Relaxed structures: Ba3TiSn2O9

In Ba3TiSn2O9, a fraction x of the Ba atoms was replaced by Sr. Every composition used one cell of 15 atoms with 3 of these sites, and the atoms and the lattice relaxed.

Ba3TiSn2O9 (P-3m1), relaxed in AM05 (VASP):
{"group": "P-3m1", "cell": {"a": 5.765, "c": 7.063}, "sites": [["Ba", "1a", 0, 0, 0], ["Ba", "2d", "1/3", "2/3", 0.3344], ["O", "3e", 0, 0.5, 0], ["O", "6i", 0.1622, 0.3244, 0.6607], ["Sn", "2d", "1/3", "2/3", 0.8282], ["Ti", "1b", 0, 0, 0.5]]}

Ba3TiSn2O9 (P-3m1), relaxed in r2SCAN-L (VASP):
{"group": "P-3m1", "cell": {"a": 5.791, "c": 7.093}, "sites": [["Ba", "1a", 0, 0, 0], ["Ba", "2d", "1/3", "2/3", 0.3345], ["O", "3e", 0, 0.5, 0], ["O", "6i", 0.1624, 0.3248, 0.6611], ["Sn", "2d", "1/3", "2/3", 0.8286], ["Ti", "1b", 0, 0, 0.5]]}

Ba3TiSn2O9 (P-3m1), relaxed in r2SCAN+D3(BJ)-ATM (our DFT code):
{"group": "P-3m1", "cell": {"a": 5.764, "c": 7.061}, "sites": [["Ba", "1a", 0, 0, 0], ["Ba", "2d", "1/3", "2/3", 0.3346], ["O", "3e", 0, 0.5, 0], ["O", "6i", 0.1626, 0.3252, 0.6613], ["Sn", "2d", "1/3", "2/3", 0.8289], ["Ti", "1b", 0, 0, 0.5]]}

Ba3TiSn2O9 (P-3m1), relaxed in HSE06 (our DFT code):
{"group": "P-3m1", "cell": {"a": 5.759, "c": 7.055}, "sites": [["Ba", "1a", 0, 0, 0], ["Ba", "2d", "1/3", "2/3", 0.3344], ["O", "3e", 0, 0.5, 0], ["O", "6i", 0.1624, 0.3248, 0.661], ["Sn", "2d", "1/3", "2/3", 0.8286], ["Ti", "1b", 0, 0, 0.5]]}

Ba3TiSn2O9 (P-3m1), relaxed in LDA+U (SIESTA):
{"group": "P-3m1", "cell": {"a": 5.744, "c": 7.036}, "sites": [["Ba", "1a", 0, 0, 0], ["Ba", "2d", "1/3", "2/3", 0.3327], ["O", "3e", 0, 0.5, 0], ["O", "6i", 0.1622, 0.3243, 0.6608], ["Sn", "2d", "1/3", "2/3", 0.8274], ["Ti", "1b", 0, 0, 0.5]]}

Ba2SrTiSn2O9 (P-3m1), relaxed in PBEsol (our DFT code):
{"group": "P-3m1", "cell": {"a": 5.73, "c": 7.0}, "sites": [["Ba", "2d", "1/3", "2/3", 0.333], ["O", "3e", 0, 0.5, 0], ["O", "6i", 0.1609, 0.3217, 0.6637], ["Sn", "2d", "1/3", "2/3", 0.8285], ["Sr", "1a", 0, 0, 0], ["Ti", "1b", 0, 0, 0.5]]}

Ba2SrTiSn2O9 (P-3m1), relaxed in AM05 (VASP):
{"group": "P-3m1", "cell": {"a": 5.74, "c": 7.014}, "sites": [["Ba", "2d", "1/3", "2/3", 0.3331], ["O", "3e", 0, 0.5, 0], ["O", "6i", 0.161, 0.322, 0.6636], ["Sn", "2d", "1/3", "2/3", 0.8286], ["Sr", "1a", 0, 0, 0], ["Ti", "1b", 0, 0, 0.5]]}

Ba2SrTiSn2O9 (P-3m1), relaxed in r2SCAN-L (VASP):
{"group": "P-3m1", "cell": {"a": 5.762, "c": 7.039}, "sites": [["Ba", "2d", "1/3", "2/3", 0.3333], ["O", "3e", 0, 0.5, 0], ["O", "6i", 0.1611, 0.3222, 0.6642], ["Sn", "2d", "1/3", "2/3", 0.8292], ["Sr", "1a", 0, 0, 0], ["Ti", "1b", 0, 0, 0.5]]}

Ba2SrTiSn2O9 (P-3m1), relaxed in r2SCAN+D3(BJ)-ATM (our DFT code):
{"group": "P-3m1", "cell": {"a": 5.735, "c": 7.006}, "sites": [["Ba", "2d", "1/3", "2/3", 0.3334], ["O", "3e", 0, 0.5, 0], ["O", "6i", 0.1612, 0.3224, 0.6646], ["Sn", "2d", "1/3", "2/3", 0.8295], ["Sr", "1a", 0, 0, 0], ["Ti", "1b", 0, 0, 0.5]]}

Ba2SrTiSn2O9 (P-3m1), relaxed in HSE06 (our DFT code):
{"group": "P-3m1", "cell": {"a": 5.731, "c": 7.003}, "sites": [["Ba", "2d", "1/3", "2/3", 0.333], ["O", "3e", 0, 0.5, 0], ["O", "6i", 0.1611, 0.3223, 0.664], ["Sn", "2d", "1/3", "2/3", 0.8291], ["Sr", "1a", 0, 0, 0], ["Ti", "1b", 0, 0, 0.5]]}

Ba2SrTiSn2O9 (P-3m1), relaxed in LDA+U (SIESTA):
{"group": "P-3m1", "cell": {"a": 5.716, "c": 6.983}, "sites": [["Ba", "2d", "1/3", "2/3", 0.3311], ["O", "3e", 0, 0.5, 0], ["O", "6i", 0.1607, 0.3214, 0.6642], ["Sn", "2d", "1/3", "2/3", 0.8279], ["Sr", "1a", 0, 0, 0], ["Ti", "1b", 0, 0, 0.5]]}

BaSr2TiSn2O9 (P3m1), relaxed in PBEsol (our DFT code):
{"group": "P3m1", "cell": {"a": 5.697, "c": 6.966}, "sites": [["Ba", "1b", "1/3", "2/3", 0.3349], ["O", "3d", 0.1608, 0.3216, 0.6648], ["O", "3d", 0.3251, 0.1625, 0.3404], ["O", "3d", 0.5023, 0.0047, 0.9954], ["Sn", "1b", "1/3", "2/3", 0.8283], ["Sn", "1c", "2/3", "1/3", 0.1724], ["Sr", "1a", 0, 0, 0.992], ["Sr", "1c", "2/3", "1/3", 0.6702], ["Ti", "1a", 0, 0, 0.5006]]}

BaSr2TiSn2O9 (P3m1), relaxed in HSE06 (our DFT code):
{"group": "P3m1", "cell": {"a": 5.696, "c": 6.966}, "sites": [["Ba", "1b", "1/3", "2/3", 0.3347], ["O", "3d", 0.1611, 0.3221, 0.665], ["O", "3d", 0.3255, 0.1628, 0.3399], ["O", "3d", 0.5021, 0.0042, 0.9957], ["Sn", "1b", "1/3", "2/3", 0.8287], ["Sn", "1c", "2/3", "1/3", 0.1716], ["Sr", "1a", 0, 0, 0.9929], ["Sr", "1c", "2/3", "1/3", 0.6695], ["Ti", "1a", 0, 0, 0.5008]]}

Sr3TiSn2O9 (P-3m1), unstable to distortion according to a learned potential, relaxed in PBEsol (our DFT code):
{"group": "P-3m1", "cell": {"a": 5.66, "c": 6.938}, "sites": [["O", "3e", 0, 0.5, 0], ["O", "6i", 0.1626, 0.3252, 0.6606], ["Sn", "2d", "1/3", "2/3", 0.828], ["Sr", "1a", 0, 0, 0], ["Sr", "2d", "1/3", "2/3", 0.3353], ["Ti", "1b", 0, 0, 0.5]]}

Sr3TiSn2O9 (P-3m1), unstable to distortion according to a learned potential, relaxed in AM05 (VASP):
{"group": "P-3m1", "cell": {"a": 5.673, "c": 6.953}, "sites": [["O", "3e", 0, 0.5, 0], ["O", "6i", 0.1626, 0.3252, 0.6607], ["Sn", "2d", "1/3", "2/3", 0.8281], ["Sr", "1a", 0, 0, 0], ["Sr", "2d", "1/3", "2/3", 0.3354], ["Ti", "1b", 0, 0, 0.5]]}

Sr3TiSn2O9 (P-3m1), unstable to distortion according to a learned potential, relaxed in r2SCAN-L (VASP):
{"group": "P-3m1", "cell": {"a": 5.688, "c": 6.969}, "sites": [["O", "3e", 0, 0.5, 0], ["O", "6i", 0.1628, 0.3256, 0.661], ["Sn", "2d", "1/3", "2/3", 0.8287], ["Sr", "1a", 0, 0, 0], ["Sr", "2d", "1/3", "2/3", 0.3356], ["Ti", "1b", 0, 0, 0.5]]}

Sr3TiSn2O9 (P-3m1), unstable to distortion according to a learned potential, relaxed in r2SCAN+D3(BJ)-ATM (our DFT code):
{"group": "P-3m1", "cell": {"a": 5.657, "c": 6.933}, "sites": [["O", "3e", 0, 0.5, 0], ["O", "6i", 0.163, 0.3259, 0.6612], ["Sn", "2d", "1/3", "2/3", 0.8288], ["Sr", "1a", 0, 0, 0], ["Sr", "2d", "1/3", "2/3", 0.3355], ["Ti", "1b", 0, 0, 0.5]]}

Sr3TiSn2O9 (P-3m1), unstable to distortion according to a learned potential, relaxed in HSE06 (our DFT code):
{"group": "P-3m1", "cell": {"a": 5.657, "c": 6.934}, "sites": [["O", "3e", 0, 0.5, 0], ["O", "6i", 0.1628, 0.3256, 0.6609], ["Sn", "2d", "1/3", "2/3", 0.8285], ["Sr", "1a", 0, 0, 0], ["Sr", "2d", "1/3", "2/3", 0.3354], ["Ti", "1b", 0, 0, 0.5]]}

Sr3TiSn2O9 (P-3m1), unstable to distortion according to a learned potential, relaxed in LDA+U (SIESTA):
{"group": "P-3m1", "cell": {"a": 5.643, "c": 6.914}, "sites": [["O", "3e", 0, 0.5, 0], ["O", "6i", 0.1625, 0.3249, 0.6609], ["Sn", "2d", "1/3", "2/3", 0.8274], ["Sr", "1a", 0, 0, 0], ["Sr", "2d", "1/3", "2/3", 0.3328], ["Ti", "1b", 0, 0, 0.5]]}
